Relaxed structures: Sc2SiSe

In Sc2SiSe, every Si atom was replaced by Ge or Sn. Each began in the structure of Sc2SiSe, and the atoms and the lattice relaxed within its symmetry.

Sc2SiSe (Cmcm), relaxed in SOGGA11 (VASP):
{"group": "Cmcm", "cell": {"a": 3.949, "b": 21.051, "c": 3.803}, "sites": [["Sc", "4c", 0, 0.0644, 0.75], ["Sc", "4c", 0, 0.3238, 0.75], ["Se", "4c", 0, 0.1919, 0.75], ["Si", "4c", 0, 0.4584, 0.75]]}

Sc2GeSe (Cmcm), relaxed in r2SCAN (VASP):
{"group": "Cmcm", "cell": {"a": 3.893, "b": 21.209, "c": 3.837}, "sites": [["Ge", "4c", 0, 0.4545, 0.25], ["Sc", "4c", 0, 0.0635, 0.25], ["Sc", "4c", 0, 0.3266, 0.25], ["Se", "4c", 0, 0.1914, 0.25]]}

Sc2GeSe (Cmcm), relaxed in PBEsol (VASP):
{"group": "Cmcm", "cell": {"a": 3.853, "b": 20.95, "c": 3.791}, "sites": [["Ge", "4c", 0, 0.4551, 0.25], ["Sc", "4c", 0, 0.0642, 0.25], ["Sc", "4c", 0, 0.326, 0.25], ["Se", "4c", 0, 0.1921, 0.25]]}

Sc2GeSe (Cmcm), relaxed in SOGGA11 (VASP):
{"group": "Cmcm", "cell": {"a": 3.939, "b": 21.247, "c": 3.884}, "sites": [["Ge", "4c", 0, 0.4529, 0.75], ["Sc", "4c", 0, 0.0647, 0.75], ["Sc", "4c", 0, 0.3202, 0.75], ["Se", "4c", 0, 0.1908, 0.75]]}

Sc2SnSe (Cmcm), relaxed in PBEsol (VASP):
{"group": "Cmcm", "cell": {"a": 3.982, "b": 21.397, "c": 4.025}, "sites": [["Sc", "4c", 0, 0.0672, 0.75], ["Sc", "4c", 0, 0.3129, 0.75], ["Se", "4c", 0, 0.1895, 0.75], ["Sn", "4c", 0, 0.4493, 0.75]]}

Sc2SnSe (Cmcm), relaxed in SOGGA11 (VASP):
{"group": "Cmcm", "cell": {"a": 4.067, "b": 21.978, "c": 4.097}, "sites": [["Sc", "4c", 0, 0.0696, 0.25], ["Sc", "4c", 0, 0.3119, 0.25], ["Se", "4c", 0, 0.1902, 0.25], ["Sn", "4c", 0, 0.449, 0.25]]}

Sc2GeSe (Cmcm), held on the lattice of Sc2SiSe, relaxed in r2SCAN (VASP):
{"group": "Cmcm", "cell": {"a": 3.885, "b": 21.074, "c": 3.761}, "sites": [["Ge", "4c", 0, 0.4549, 0.25], ["Sc", "4c", 0, 0.0638, 0.25], ["Sc", "4c", 0, 0.3267, 0.25], ["Se", "4c", 0, 0.1918, 0.25]]}

Sc2GeSe (Cmcm), held on the lattice of Sc2SiSe, relaxed in PBEsol (VASP):
{"group": "Cmcm", "cell": {"a": 3.843, "b": 20.824, "c": 3.721}, "sites": [["Ge", "4c", 0, 0.4555, 0.75], ["Sc", "4c", 0, 0.0645, 0.75], ["Sc", "4c", 0, 0.3262, 0.75], ["Se", "4c", 0, 0.1925, 0.75]]}

Sc2GeSe (Cmcm), held on the lattice of Sc2SiSe, relaxed in SOGGA11 (VASP):
{"group": "Cmcm", "cell": {"a": 3.95, "b": 21.049, "c": 3.803}, "sites": [["Ge", "4c", 0, 0.4535, 0.75], ["Sc", "4c", 0, 0.0649, 0.75], ["Sc", "4c", 0, 0.3206, 0.75], ["Se", "4c", 0, 0.1911, 0.75]]}
